Relaxed structures: Sn6InGe23C6

A second In atom was put on Ge sites at different distances from the first, in In-doped SnGe4C. All runs used one cell of 36 atoms, in which the atoms and the lattice relaxed.

Sn6InGe23C6 (Cm), relaxed in r2SCAN:
{"group": "Cm", "cell": {"a": 13.012, "b": 11.37, "c": 11.109, "beta": 115.67}, "sites": [["C", "2a", 0.3229, 0, 0.4973], ["C", "2a", 0.3377, 0, 0.0172], ["C", "4b", 0.3227, 0.3298, 0.9996], ["C", "4b", 0.3248, 0.3344, 0.4972], ["Ge", "2a", 0.1756, 0.5, 0.6779], ["Ge", "2a", 0.1811, 0.5, 0.1784], ["Ge", "2a", 0.1889, 0, 0.319], ["Ge", "2a", 0.3239, 0.5, 0.5953], ["Ge", "2a", 0.3298, 0.5, 0.0979], ["Ge", "2a", 0.4872, 0.5, 0.813], ["Ge", "2a", 0.499, 0.5, 0.3143], ["Ge", "4b", 0.0006, 0.3325, 0.3182], ["Ge", "4b", 0.1783, 0.1655, 0.1765], ["Ge", "4b", 0.1783, 0.1713, 0.6701], ["Ge", "4b", 0.1888, 0.3318, 0.8194], ["Ge", "4b", 0.1903, 0.3328, 0.3185], ["Ge", "4b", 0.3289, 0.1691, 0.5956], ["Ge", "4b", 0.3329, 0.1632, 0.1032], ["Ge", "4b", 0.4979, 0.1669, 0.8147], ["In", "2a", 0.1884, 0, 0.8239], ["Sn", "2a", 0.4792, 0, 0.4651], ["Sn", "2a", 0.4834, 0, 0.9677], ["Sn", "4b", 0.4774, 0.3331, 0.9643], ["Sn", "4b", 0.4807, 0.334, 0.4642]]}

Sn6InGe23C6 (Cm), relaxed in PBEsol:
{"group": "Cm", "cell": {"a": 13.001, "b": 11.27, "c": 11.13, "beta": 115.73}, "sites": [["C", "2a", 0.323, 0, 0.4983], ["C", "2a", 0.338, 0, 0.0181], ["C", "4b", 0.3226, 0.3295, 0.0006], ["C", "4b", 0.3247, 0.3343, 0.498], ["Ge", "2a", 0.1763, 0.5, 0.6783], ["Ge", "2a", 0.1819, 0.5, 0.1785], ["Ge", "2a", 0.1894, 0, 0.3201], ["Ge", "2a", 0.3228, 0.5, 0.5926], ["Ge", "2a", 0.329, 0.5, 0.0954], ["Ge", "2a", 0.4865, 0.5, 0.811], ["Ge", "2a", 0.4983, 0.5, 0.3123], ["Ge", "4b", 0.0006, 0.3321, 0.3174], ["Ge", "4b", 0.1789, 0.1654, 0.1762], ["Ge", "4b", 0.179, 0.1702, 0.6701], ["Ge", "4b", 0.1894, 0.3311, 0.8207], ["Ge", "4b", 0.1909, 0.3326, 0.3195], ["Ge", "4b", 0.3284, 0.1687, 0.5932], ["Ge", "4b", 0.3327, 0.164, 0.1019], ["Ge", "4b", 0.4972, 0.1669, 0.813], ["In", "2a", 0.1891, 0, 0.8264], ["Sn", "2a", 0.479, 0, 0.4664], ["Sn", "2a", 0.4833, 0, 0.9689], ["Sn", "4b", 0.477, 0.333, 0.9656], ["Sn", "4b", 0.4803, 0.3344, 0.4657]]}

Sn6InGe23C6 (Cm), relaxed in r2SCAN+rVV10:
{"group": "Cm", "cell": {"a": 12.974, "b": 11.314, "c": 11.075, "beta": 115.67}, "sites": [["C", "2a", 0.3229, 0, 0.4977], ["C", "2a", 0.3379, 0, 0.0176], ["C", "4b", 0.3226, 0.3298, 0], ["C", "4b", 0.3248, 0.3344, 0.4975], ["Ge", "2a", 0.1755, 0.5, 0.6777], ["Ge", "2a", 0.1812, 0.5, 0.1783], ["Ge", "2a", 0.1889, 0, 0.319], ["Ge", "2a", 0.3237, 0.5, 0.595], ["Ge", "2a", 0.3297, 0.5, 0.0977], ["Ge", "2a", 0.487, 0.5, 0.8126], ["Ge", "2a", 0.499, 0.5, 0.3138], ["Ge", "4b", 0.0006, 0.3324, 0.3179], ["Ge", "4b", 0.1784, 0.1656, 0.1763], ["Ge", "4b", 0.1785, 0.1712, 0.67], ["Ge", "4b", 0.1888, 0.3317, 0.8196], ["Ge", "4b", 0.1903, 0.3328, 0.3185], ["Ge", "4b", 0.3289, 0.169, 0.5954], ["Ge", "4b", 0.3328, 0.1635, 0.1031], ["Ge", "4b", 0.4978, 0.167, 0.8144], ["In", "2a", 0.1884, 0, 0.8243], ["Sn", "2a", 0.4792, 0, 0.4651], ["Sn", "2a", 0.4834, 0, 0.9677], ["Sn", "4b", 0.4774, 0.3331, 0.9646], ["Sn", "4b", 0.4807, 0.3341, 0.4644]]}

Sn3InGe11C3 (P1), close pair, relaxed in r2SCAN:
36
Lattice="-4.2276 -5.0132 -5.6437 4.1972 -4.9181 5.5788 -4.7137 0.0569 11.1458" pbc="T T T"
Sn -3.173 -5.359 -3.682
In -2.065 -3.037 0.027
C -0.033 -0.049 -0.036
C -0.193 -6.518 0.077
Ge -2.149 -6.577 0.518
Sn -5.483 -4.606 1.813
Sn 1.021 -6.293 1.96
Ge -2.837 -4.678 1.964
Ge 0.47 -8.299 3.588
Ge 0.487 -4.471 4.014
Ge -1.925 -8.35 4.132
Ge 0.462 -1.948 4.182
Ge -1.99 -4.888 4.324
Ge -1.986 -1.681 4.725
C -2.608 -6.657 4.945
Ge -4.559 -6.868 5.217
C -2.422 -9.825 5.43
C -2.497 -3.411 5.641
Ge 2.185 -5.209 5.797
Ge -4.385 -3.426 6.257
Sn -1.961 -6.74 7.111
Ge -5.176 -5.445 7.532
Ge 1.353 -3.559 7.468
Sn -1.33 -3.668 7.575
Ge -4.536 -7.859 7.945
In 0.846 -6.651 7.979
Ge -1.929 -1.532 9.051
Ge -1.833 -5.347 9.773
Ge -4.224 -1.499 9.858
Ge -1.72 -7.896 9.953
Ge -4.302 -4.947 9.982
Ge -4.16 -8.144 10.405
C -4.634 -3.187 10.795
Ge -0.13 -4.434 11.534
Sn -3.211 -3.205 12.53
Ge -0.967 -6.315 13.085

Sn3InGe11C3 (P1), close pair, relaxed in PBEsol:
36
Lattice="-4.2313 -4.9726 -5.614 4.2025 -4.9135 5.5795 -4.675 0.0236 11.0843" pbc="T T T"
Sn -3.166 -5.313 -3.684
C -0.046 -0.056 -0.03
C -0.195 -6.494 0.1
In -2.058 -3.02 0.063
Ge -2.149 -6.545 0.523
Sn -5.476 -4.568 1.801
Sn 1.021 -6.285 1.965
Ge -2.834 -4.652 1.977
Ge 0.496 -8.28 3.619
Ge 0.516 -4.462 3.996
Ge -1.905 -8.317 4.137
Ge 0.496 -1.943 4.143
Ge -1.96 -4.87 4.312
Ge -1.949 -1.683 4.695
C -2.599 -6.629 4.935
Ge -4.552 -6.844 5.212
C -2.389 -9.788 5.43
C -2.464 -3.396 5.61
Ge 2.182 -5.216 5.787
Ge -4.345 -3.441 6.223
Sn -1.988 -6.679 7.094
Ge -5.125 -5.461 7.501
Sn -1.315 -3.674 7.536
Ge 1.36 -3.567 7.453
Ge -4.515 -7.894 7.944
In 0.81 -6.619 7.998
Ge -1.916 -1.542 9.009
Ge -1.786 -5.358 9.77
Ge -4.207 -1.53 9.811
Ge -1.677 -7.918 9.907
Ge -4.263 -4.969 9.947
Ge -4.116 -8.15 10.393
C -4.603 -3.211 10.755
Ge -0.088 -4.449 11.487
Sn -3.125 -3.237 12.445
Ge -0.936 -6.323 13.035

Sn3InGe11C3 (P1), middle pair, relaxed in r2SCAN:
36
Lattice="-4.1541 -5.662 -5.079 4.1249 -5.6376 5.0756 -4.7511 -0.0093 10.1707" pbc="T T T"
Sn -3.126 -5.663 -3.291
Ge -3.661 -7.522 -1.473
C -0.152 -7.714 -0.046
In -2.023 -3.73 0.347
Ge -2.073 -7.605 0.411
Ge -2.919 -9.465 1.701
Sn 1.017 -7.594 1.817
Ge -2.814 -5.718 1.769
Sn 1.109 -3.689 1.838
Ge -2.888 -1.82 1.802
Sn -5.417 -5.647 1.86
Ge 0.379 -9.45 3.514
Ge 0.465 -5.643 3.51
Ge -2.012 -9.438 4.016
Ge -1.966 -5.679 4.048
Ge -1.95 -1.853 4.069
C -2.48 -7.543 5.004
C 4.013 -5.652 4.958
C -2.492 -3.782 4.987
Ge -4.447 -7.543 5.42
Ge 2.053 -5.668 5.416
Ge -4.453 -3.766 5.412
Ge -5.241 -5.653 6.702
Ge -5.165 -9.42 6.804
Ge -5.185 -1.902 6.801
Sn -1.357 -7.513 6.917
Sn -1.37 -3.8 6.903
Ge -1.937 -9.393 8.638
Ge -1.876 -1.881 8.608
Ge -1.815 -5.653 8.684
Ge -4.286 -1.849 9.133
Ge -4.373 -9.463 9.154
In -4.349 -5.646 9.153
C 1.707 -5.63 10.128
C -4.656 -3.549 10.107
Ge -0.244 -5.65 10.553

Sn3InGe11C3 (P1), middle pair, relaxed in PBEsol:
36
Lattice="-4.1437 -5.6192 -5.0739 4.1153 -5.5953 5.0703 -4.7569 -0.0085 10.1744" pbc="T T T"
Sn -3.117 -5.622 -3.295
Ge -3.661 -7.464 -1.458
C -0.153 -7.654 -0.047
In -2.004 -3.697 0.341
Ge -2.068 -7.548 0.417
Ge -2.92 -9.402 1.709
Sn 1.014 -7.542 1.81
Ge -2.806 -5.662 1.773
Sn 1.111 -3.659 1.832
Ge -2.89 -1.816 1.81
Sn -5.408 -5.597 1.851
Ge 0.369 -9.384 3.528
Ge 0.456 -5.599 3.513
Ge -2.025 -9.367 4.029
Ge -1.975 -5.632 4.058
Ge -1.96 -1.842 4.082
C 4.005 -5.61 4.948
C -2.479 -7.487 4.994
C -2.49 -3.751 4.979
Ge -4.438 -7.485 5.417
Ge 2.051 -5.632 5.409
Ge -4.444 -3.735 5.408
Ge -5.237 -5.608 6.716
Ge -5.16 -9.348 6.811
Ge -5.187 -1.888 6.809
Sn -1.367 -7.452 6.902
Sn -1.382 -3.775 6.892
Ge -1.951 -9.318 8.644
Ge -1.883 -1.862 8.609
Ge -1.835 -5.614 8.693
Ge -4.291 -1.825 9.138
Ge -4.384 -9.394 9.165
In -4.365 -5.608 9.17
C 1.699 -5.587 10.119
C -4.653 -3.524 10.106
Ge -0.246 -5.609 10.546

Sn3InGe11C3 (P1), far pair, relaxed in r2SCAN:
36
Lattice="-4.1365 -5.6357 -5.0681 4.1404 -5.6464 5.0769 -4.7622 -0.0063 10.1711" pbc="T T T"
Sn -3.131 -5.668 -3.264
Ge -3.59 -7.523 -1.477
In -2.035 -3.76 0.274
Ge -1.993 -7.496 0.363
Ge -2.826 -9.398 1.687
Sn 1.086 -7.532 1.834
Ge -2.831 -5.684 1.795
Sn 1.083 -3.738 1.823
Sn -5.445 -5.574 1.855
Ge 0.358 -9.425 3.467
Ge -6 -7.505 3.528
Ge 0.45 -5.627 3.533
Ge -6.013 -3.75 3.631
Ge -2.032 -9.36 4.054
Ge -1.995 -5.717 4.101
In -2.002 -1.878 4.108
C -2.499 -7.536 5.027
C -2.491 -11.078 5.089
C -2.509 -3.974 5.071
Ge 2.076 -5.651 5.379
Ge -4.454 -7.517 5.47
Ge -4.428 -3.831 5.507
Ge -5.21 -9.384 6.838
Ge 1.243 -7.45 6.769
Ge -5.253 -5.656 6.833
Ge -5.151 -1.897 6.794
Sn -1.333 -7.536 6.918
Sn -1.325 -3.825 6.916
Ge -1.841 -5.672 8.686
Ge -4.308 -9.394 9.141
Ge -4.258 -5.622 9.119
Ge -4.264 -1.917 9.095
C -4.645 -3.758 10.023
C -4.8 -7.492 10.1
Ge -0.272 -5.597 10.597
C -0.714 -5.691 15.122

Sn3InGe11C3 (P1), far pair, relaxed in PBEsol:
36
Lattice="-4.1273 -5.5958 -5.0633 4.1299 -5.6044 5.0708 -4.766 -0.0057 10.1727" pbc="T T T"
Sn -3.132 -5.635 -3.272
Ge -3.602 -7.471 -1.461
In -2.016 -3.733 0.257
Ge -1.982 -7.436 0.361
Ge -2.818 -9.33 1.686
Ge -2.887 -1.804 1.698
Sn 1.083 -7.477 1.824
Ge -2.824 -5.629 1.794
Sn -5.436 -5.527 1.847
Sn 1.076 -3.705 1.812
Ge 0.346 -9.36 3.471
Ge -5.996 -7.446 3.532
Ge 0.439 -5.583 3.536
Ge -6.018 -3.724 3.647
Ge -2.043 -9.288 4.057
Ge -2.001 -5.677 4.105
In -2.019 -1.865 4.123
C -2.5 -7.481 5.023
C -2.493 -10.998 5.085
C -2.511 -3.944 5.07
Ge 2.077 -5.614 5.37
Ge -4.449 -7.46 5.467
Ge -4.424 -3.807 5.51
Ge -5.214 -9.312 6.85
Ge -5.261 -5.618 6.847
Ge -5.151 -1.884 6.802
Sn -1.337 -7.486 6.906
Sn -1.326 -3.799 6.907
Ge -1.848 -5.635 8.691
Ge -4.265 -5.588 9.129
Ge -4.27 -1.895 9.102
Ge -4.322 -9.325 9.156
C -4.641 -3.73 10.016
C -4.8 -7.435 10.096
Ge -0.278 -5.554 10.594
C -0.726 -5.648 15.107

Sn3InGe11C3 (P1), far pair, relaxed in r2SCAN+rVV10:
36
Lattice="-4.1235 -5.607 -5.0524 4.1275 -5.6177 5.0611 -4.7473 -0.0062 10.1395" pbc="T T T"
Sn -3.123 -5.641 -3.255
Ge -3.584 -7.485 -1.466
In -2.026 -3.74 0.269
Ge -1.985 -7.457 0.362
Ge -2.816 -9.35 1.681
Sn 1.085 -7.494 1.828
Ge -2.819 -5.653 1.789
Sn -5.423 -5.544 1.845
Sn 1.077 -3.717 1.817
Ge 0.354 -9.378 3.46
Ge -5.981 -7.464 3.519
Ge 0.446 -5.598 3.525
Ge -5.996 -3.732 3.624
Ge -2.028 -9.311 4.039
Ge -1.99 -5.689 4.087
In -2.001 -1.869 4.098
C -2.491 -7.499 5.009
C -2.483 -11.02 5.072
C -2.502 -3.955 5.054
Ge 2.07 -5.622 5.361
Ge -4.44 -7.479 5.452
Ge -4.415 -3.812 5.49
Ge 1.242 -7.414 6.748
Ge -5.196 -9.335 6.822
Ge -5.24 -5.628 6.817
Ge -5.135 -1.887 6.776
Sn -1.326 -7.5 6.894
Sn -1.319 -3.806 6.893
Ge -1.835 -5.645 8.662
Ge -4.295 -9.347 9.114
Ge -4.244 -5.596 9.091
Ge -4.25 -1.904 9.066
C -4.626 -3.739 9.988
C -4.782 -7.453 10.066
Ge -0.272 -5.568 10.564
C -0.711 -5.661 15.07
